Orthorhombic In5AlSb6 from first principles

The starting structure is that of InSb (Pm-3m), with 1/6 of the In replaced by Al in one ordered arrangement.

Method
VASP relaxed the cell in PBE, with PBE PAW potentials (Al, In_d, Sb), a 450 eV cutoff, Gaussian smearing of 0.1 eV. A copy was also relaxed with the machine-learned potential PET-OMat-S.

Computing times, on virtual CPUs of a shared server
Method | k-points | One run
PBE (VASP) | 7×7×7 | 3.3 min on 8 CPUs
TPSS (VASP) | 7×7×7 | 6.7 min on 12 CPUs
PET-OMat-S | n/a | under 1 s on 1 CPU
One run is the wall time to compute the 12-atom cell from scratch, at fixed geometry with those k-points, plus any analysis of its bands, orbitals and charges, which differs between methods.

A machine-learned potential finds that this structure, once disturbed, distorts and gains at least 23 meV per atom. The density of states is a broadened average over interpolated bands, and can be 20% or more from the value at the Fermi level itself.

Structure
The crystal is orthorhombic (Immm). Its primitive cell in extended XYZ format, in Å:
12
Lattice="-5.0577 0 0 0 8.2296 0 2.5288 -4.1148 -7.9417" pbc="T T T"
Al 0 0 0
In 0 0 -5.394
In 0 4.115 -4.769
In -2.529 4.115 -2.547
In 0 4.115 0
In -2.529 0 -3.173
Sb 0 6.404 -2.217
Sb 0 1.826 -2.217
Sb -2.529 1.713 0
Sb -2.529 -2.289 -5.725
Sb -2.529 6.517 0
Sb -2.529 2.289 -5.725

Properties
Method | Formation energy (eV/atom) | Volume per atom (Å³) | Density of states within 0.4 eV of E_F (states/eV per atom)
PBE | 0.079 | 27.55 | 0.48
PET-OMat-S | 0.090 | 28.02 | n/a

It has no band gap in PBE, and the states at the Fermi level are mainly Sb p and In p.

Stability
At 0 K, PET-OMat-S finds it unstable, with imaginary vibration at the zone centre (down to 30i cm⁻¹). In PBE it is unstable against its elements.